Relaxed structures: Li2PdO2

The amount of N in Li2PdO2 was varied, by putting it in place of one O atom in cells of 60, 40 and 25 atoms. In each cell the atoms and the lattice relaxed.

N substituting for O in Li2PdO2 (Immm), 4.17% N, spin-polarized, relaxed in PBE:
{"group": "C2", "cell": {"a": 15.589, "b": 9.287, "c": 9.71, "beta": 114.41}, "sites": [["Li", "4c", 0.083, 0.6152, 0.2086], ["Li", "4c", 0.0832, 0.1154, 0.9581], ["Li", "4c", 0.0833, 0.2167, 0.7079], ["Li", "4c", 0.0833, 0.719, 0.9599], ["Li", "4c", 0.0834, 0.1156, 0.4582], ["Li", "4c", 0.0836, 0.2174, 0.2083], ["Li", "4c", 0.0841, 0.7195, 0.4582], ["Li", "4c", 0.0864, 0.6201, 0.7154], ["Li", "4c", 0.2487, 0.2188, 0.1243], ["Li", "4c", 0.2493, 0.1161, 0.3752], ["Li", "4c", 0.2497, 0.7173, 0.3759], ["Li", "4c", 0.2499, 0.1161, 0.8742], ["N", "2b", 0, 0.5524, 0.5], ["O", "2a", 0, 0.2669, 0], ["O", "2a", 0, 0.5675, 0], ["O", "2b", 0, 0.2596, 0.5], ["O", "4c", 0.0001, 0.0665, 0.7508], ["O", "4c", 0.0005, 0.7665, 0.7505], ["O", "4c", 0.166, 0.5676, 0.4166], ["O", "4c", 0.1663, 0.2668, 0.9163], ["O", "4c", 0.1665, 0.0665, 0.1661], ["O", "4c", 0.167, 0.7666, 0.1676], ["O", "4c", 0.1671, 0.767, 0.6674], ["O", "4c", 0.1671, 0.067, 0.6668], ["O", "4c", 0.1676, 0.2651, 0.4157], ["O", "4c", 0.1676, 0.5673, 0.9189], ["Pd", "4c", 0.0815, 0.4178, 0.459], ["Pd", "4c", 0.0832, 0.9166, 0.208], ["Pd", "4c", 0.0834, 0.4171, 0.9585], ["Pd", "4c", 0.0837, 0.9172, 0.7087], ["Pd", "4c", 0.2493, 0.4171, 0.3747], ["Pd", "4c", 0.2499, 0.9167, 0.1246]]}

N substituting for O in Li2PdO2 (Immm), 6.25% N, spin-polarized, relaxed in PBE:
{"group": "Fmm2", "cell": {"a": 7.604, "b": 12.091, "c": 18.599}, "sites": [["Li", "8b", 0.25, 0.25, 0.0992], ["Li", "8b", 0.25, 0.25, 0.4001], ["Li", "8c", 0, 0.1248, 0.3494], ["Li", "8c", 0, 0.126, 0.6513], ["Li", "8c", 0, 0.1261, 0.8502], ["Li", "8c", 0, 0.1268, 0.1513], ["Li", "8d", 0.2424, 0, 0.102], ["Li", "8d", 0.2497, 0, 0.9001], ["N", "4a", 0, 0, 0.5678], ["O", "4a", 0, 0, 0.0759], ["O", "4a", 0, 0, 0.4216], ["O", "4a", 0, 0, 0.9257], ["O", "8c", 0, 0.2481, 0.9245], ["O", "8c", 0, 0.2493, 0.5757], ["O", "16e", 0.2497, 0.1251, 0.8248], ["O", "16e", 0.2499, 0.1249, 0.6749], ["Pd", "8b", 0.25, 0.25, 0.2499], ["Pd", "8c", 0, 0.1225, 0.5007], ["Pd", "8c", 0, 0.1253, 0.0006], ["Pd", "8d", 0.2497, 0, 0.7501]]}

N substituting for O in Li2PdO2 (Immm), 10% N, spin-polarized, relaxed in PBE:
25
Lattice="4.6599 -1.9041 -4.5311 4.6599 1.9041 4.5311 0 -3.8091 6.0418" pbc="T T T"
Pd 4.672 -1.9 -1.48
O 3.201 -1.904 0
N 5.92 -1.904 0
Pd 0.01 -0.002 0.006
Li 2.803 -0.008 0.011
Li 1.86 -1.897 1.513
Pd 4.672 -1.909 1.48
Li 7.476 -1.903 1.511
O 1.409 0.008 1.521
O 7.912 0.004 1.484
Li 2.805 -3.809 3.021
Li 6.522 -3.809 3.021
O 3.252 -1.908 3.047
O 6.069 -1.912 3.01
Li 2.816 -0.001 3.021
Li 6.52 -0.008 3.018
O 1.401 -3.827 4.529
O 7.929 -3.809 4.537
Li 1.903 -1.97 4.524
Pd 4.67 -1.903 4.525
Li 7.463 -1.897 4.52
Li 6.563 -3.744 6.049
O 3.269 -1.905 6.037
O 6.061 -1.887 6.044
Pd 4.664 -1.905 7.552
